Computed properties of InGaSe2Te (Cm)

This crystal was built from SbGaSe2Te (Cm; itself made from Sb2Se2Te by substitution) by replacing Sb by In.

Method
The geometry is from rev-vdW-DF2 (VASP, 450 eV cutoff) under symmetry constraints.

Computing times, on virtual CPUs of a shared Intel Xeon server
Method | k-points | One run
rev-vdW-DF2 (VASP) | 9×5×9 | 2.9 min on 6 CPUs
r2SCAN (VASP) | 9×5×9 | 8.8 min on 6 CPUs
HSE06+D3(BJ) (VASP) | 5×3×5 | 28 min on 16 CPUs
One run is the wall time to compute the 10-atom cell from scratch, at fixed geometry with those k-points, plus any analysis of its bands, orbitals and charges, which differs between methods.

A machine-learned potential finds that this structure, once disturbed, distorts and gains at least 32 meV per atom. The density of states is a broadened average over interpolated bands, and can be 20% or more from the value at the Fermi level itself.

Properties
Method | Formation energy (eV/atom) | Volume per atom (Å³) | Density of states at E_F (states/eV per atom)
rev-vdW-DF2 | −0.346 | 26.08 | 0.22

It has no band gap in rev-vdW-DF2, and the states at the Fermi level are mainly Te p and Se p.

Structure
The crystal is monoclinic, Cm (No. 8), with a = 19.385 Å, b = 3.869 Å, c = 7.036 Å, β = 98.7°. Its sites are Ga 2a (0.6018, 0, 0.164), 2a (0.8872, 0, 0.333); Se 2a (0.0010, 0, 0.001), 2a (0.6634, 0, 0.880), 2a (0.4853, 0, 0.501), 2a (0.1521, 0, 0.369); In 2a (0.0819, 0, 0.690), 2a (0.4083, 0, 0.810); Te 2a (0.8088, 0, 0.610), 2a (0.3228, 0, 0.113).